Relaxed structures: IrNiCu5

In IrNiCu5, a fraction x of the Cu atoms was replaced by Ag. Every composition used one cell of 7 atoms with 5 of these sites, and the atoms and the lattice relaxed.

IrNiCu5 (Cm), relaxed in r2SCAN:
{"group": "Cm", "cell": {"a": 8.498, "b": 2.546, "c": 7.666, "beta": 95.25}, "sites": [["Cu", "2a", 0.0002, 0, 0.9879], ["Cu", "2a", 0.0707, 0.5, 0.2938], ["Cu", "2a", 0.1411, 0, 0.5769], ["Cu", "2a", 0.2162, 0.5, 0.8488], ["Cu", "2a", 0.3568, 0.5, 0.4386], ["Ir", "2a", 0.2858, 0, 0.1439], ["Ni", "2a", 0.4292, 0, 0.71]]}

IrNiCu5 (Cm), relaxed in HISS:
{"group": "Cm", "cell": {"a": 8.595, "b": 2.505, "c": 7.857, "beta": 96.12}, "sites": [["Cu", "2a", 0.0716, 0.5, 0.2921], ["Cu", "2a", 0.1405, 0, 0.5787], ["Cu", "2a", 0.2172, 0.5, 0.8502], ["Cu", "2a", 0.3565, 0.5, 0.4379], ["Cu", "2a", 0.4993, 0.5, 0.9881], ["Ir", "2a", 0.2858, 0, 0.1438], ["Ni", "2a", 0.4291, 0, 0.7093]]}

IrNiCu5 (Cm), relaxed in HSE06:
{"group": "Cm", "cell": {"a": 8.6, "b": 2.527, "c": 7.831, "beta": 95.89}, "sites": [["Cu", "2a", 0.0715, 0.5, 0.2918], ["Cu", "2a", 0.1407, 0, 0.5783], ["Cu", "2a", 0.2169, 0.5, 0.8504], ["Cu", "2a", 0.3567, 0.5, 0.4376], ["Cu", "2a", 0.4993, 0.5, 0.9884], ["Ir", "2a", 0.2858, 0, 0.1439], ["Ni", "2a", 0.4291, 0, 0.7095]]}

IrNiCu4Ag (Cm), relaxed in r2SCAN:
{"group": "Cm", "cell": {"a": 8.84, "b": 2.612, "c": 7.654, "beta": 92.72}, "sites": [["Ag", "2a", 0.0032, 0, 0.9827], ["Cu", "2a", 0.064, 0.5, 0.3057], ["Cu", "2a", 0.1436, 0, 0.5799], ["Cu", "2a", 0.2294, 0.5, 0.8447], ["Cu", "2a", 0.3518, 0.5, 0.4377], ["Ir", "2a", 0.2783, 0, 0.1589], ["Ni", "2a", 0.4297, 0, 0.6904]]}

IrNiCu4Ag (Cm), relaxed in PBEsol:
{"group": "Cm", "cell": {"a": 8.762, "b": 2.601, "c": 7.646, "beta": 93.26}, "sites": [["Ag", "2a", 0.0025, 0, 0.9842], ["Cu", "2a", 0.0648, 0.5, 0.3036], ["Cu", "2a", 0.1434, 0, 0.5783], ["Cu", "2a", 0.2271, 0.5, 0.8448], ["Cu", "2a", 0.3528, 0.5, 0.4379], ["Ir", "2a", 0.2795, 0, 0.1582], ["Ni", "2a", 0.4299, 0, 0.6929]]}

IrNiCu4Ag (Cm), relaxed in HISS:
{"group": "Cm", "cell": {"a": 8.933, "b": 2.571, "c": 7.839, "beta": 93.57}, "sites": [["Ag", "2a", 0.003, 0, 0.9832], ["Cu", "2a", 0.0653, 0.5, 0.3017], ["Cu", "2a", 0.1422, 0, 0.5817], ["Cu", "2a", 0.2295, 0.5, 0.8471], ["Cu", "2a", 0.3515, 0.5, 0.4371], ["Ir", "2a", 0.28, 0, 0.1576], ["Ni", "2a", 0.4284, 0, 0.6916]]}

IrNiCu4Ag (Cm), relaxed in HSE06:
{"group": "Cm", "cell": {"a": 8.916, "b": 2.59, "c": 7.834, "beta": 93.67}, "sites": [["Ag", "2a", 0.0026, 0, 0.9836], ["Cu", "2a", 0.0659, 0.5, 0.3015], ["Cu", "2a", 0.1424, 0, 0.5808], ["Cu", "2a", 0.2283, 0.5, 0.8469], ["Cu", "2a", 0.3523, 0.5, 0.437], ["Ir", "2a", 0.2801, 0, 0.158], ["Ni", "2a", 0.4285, 0, 0.6922]]}

IrNiCu2Ag3 (Cm), relaxed in PBEsol:
{"group": "Cm", "cell": {"a": 9.177, "b": 2.678, "c": 7.907, "beta": 92.31}, "sites": [["Ag", "2a", 0.0733, 0.5, 0.2836], ["Ag", "2a", 0.2178, 0.5, 0.8408], ["Ag", "2a", 0.3469, 0.5, 0.4513], ["Cu", "2a", 0.0016, 0, 0.9889], ["Cu", "2a", 0.1224, 0, 0.5771], ["Ir", "2a", 0.2976, 0, 0.1333], ["Ni", "2a", 0.4404, 0, 0.725]]}

IrNiCu2Ag3 (Cm), relaxed in HISS:
{"group": "Cm", "cell": {"a": 9.346, "b": 2.655, "c": 8.127, "beta": 92.78}, "sites": [["Ag", "2a", 0.0741, 0.5, 0.2823], ["Ag", "2a", 0.2187, 0.5, 0.8431], ["Ag", "2a", 0.3474, 0.5, 0.4501], ["Cu", "2a", 0.122, 0, 0.5796], ["Cu", "2a", 0.4995, 0.5, 0.9871], ["Ir", "2a", 0.2979, 0, 0.1345], ["Ni", "2a", 0.4404, 0, 0.7233]]}

IrNiCu2Ag3 (Cm), relaxed in HSE06:
{"group": "Cm", "cell": {"a": 9.336, "b": 2.671, "c": 8.114, "beta": 92.75}, "sites": [["Ag", "2a", 0.0744, 0.5, 0.2822], ["Ag", "2a", 0.218, 0.5, 0.8436], ["Ag", "2a", 0.3478, 0.5, 0.4498], ["Cu", "2a", 0.1227, 0, 0.5794], ["Cu", "2a", 0.499, 0.5, 0.9872], ["Ir", "2a", 0.298, 0, 0.1347], ["Ni", "2a", 0.44, 0, 0.7231]]}

IrNiCuAg4 (Cm), relaxed in PBEsol:
{"group": "Cm", "cell": {"a": 9.304, "b": 2.699, "c": 8.136, "beta": 93.76}, "sites": [["Ag", "2a", 0.0037, 0, 0.9877], ["Ag", "2a", 0.0676, 0.5, 0.2953], ["Ag", "2a", 0.2278, 0.5, 0.8383], ["Ag", "2a", 0.3447, 0.5, 0.4483], ["Cu", "2a", 0.1277, 0, 0.5796], ["Ir", "2a", 0.2858, 0, 0.1439], ["Ni", "2a", 0.4427, 0, 0.7069]]}

IrNiCuAg4 (Cm), relaxed in HISS:
{"group": "Cm", "cell": {"a": 9.478, "b": 2.682, "c": 8.347, "beta": 94.14}, "sites": [["Ag", "2a", 0.0031, 0, 0.9871], ["Ag", "2a", 0.0684, 0.5, 0.294], ["Ag", "2a", 0.2286, 0.5, 0.8401], ["Ag", "2a", 0.3449, 0.5, 0.4471], ["Cu", "2a", 0.1268, 0, 0.5817], ["Ir", "2a", 0.2859, 0, 0.1439], ["Ni", "2a", 0.4423, 0, 0.7061]]}

IrNiCuAg4 (Cm), relaxed in HSE06:
{"group": "Cm", "cell": {"a": 9.464, "b": 2.697, "c": 8.335, "beta": 94.14}, "sites": [["Ag", "2a", 0.0028, 0, 0.9873], ["Ag", "2a", 0.0687, 0.5, 0.2939], ["Ag", "2a", 0.2279, 0.5, 0.8403], ["Ag", "2a", 0.3454, 0.5, 0.4469], ["Cu", "2a", 0.1274, 0, 0.5814], ["Ir", "2a", 0.2859, 0, 0.1441], ["Ni", "2a", 0.442, 0, 0.7061]]}

IrNiAg5 (Cm), relaxed in PBEsol:
{"group": "Cm", "cell": {"a": 9.379, "b": 2.726, "c": 8.416, "beta": 95.2}, "sites": [["Ag", "2a", 0.0008, 0, 0.9864], ["Ag", "2a", 0.0731, 0.5, 0.2821], ["Ag", "2a", 0.1333, 0, 0.5823], ["Ag", "2a", 0.2236, 0.5, 0.8566], ["Ag", "2a", 0.3545, 0.5, 0.4376], ["Ir", "2a", 0.2898, 0, 0.1455], ["Ni", "2a", 0.4249, 0, 0.7095]]}

IrNiAg5 (Cm), relaxed in HISS (doubtful: the run may have ended in a false, metastable or unconverged electronic or spin state):
{"group": "Cm", "cell": {"a": 9.5, "b": 2.747, "c": 8.576, "beta": 95.56}, "sites": [["Ag", "2a", 0.0012, 0, 0.9872], ["Ag", "2a", 0.0734, 0.5, 0.2809], ["Ag", "2a", 0.133, 0, 0.5845], ["Ag", "2a", 0.2248, 0.5, 0.8585], ["Ag", "2a", 0.3538, 0.5, 0.4357], ["Ir", "2a", 0.2899, 0, 0.145], ["Ni", "2a", 0.4238, 0, 0.7082]]}

IrNiAg5 (Cm), relaxed in HSE06:
{"group": "Cm", "cell": {"a": 9.548, "b": 2.728, "c": 8.607, "beta": 95.42}, "sites": [["Ag", "2a", 0.0003, 0, 0.9861], ["Ag", "2a", 0.074, 0.5, 0.2811], ["Ag", "2a", 0.1328, 0, 0.5842], ["Ag", "2a", 0.2244, 0.5, 0.8582], ["Ag", "2a", 0.3545, 0.5, 0.4366], ["Ir", "2a", 0.2902, 0, 0.1457], ["Ni", "2a", 0.4239, 0, 0.7081]]}
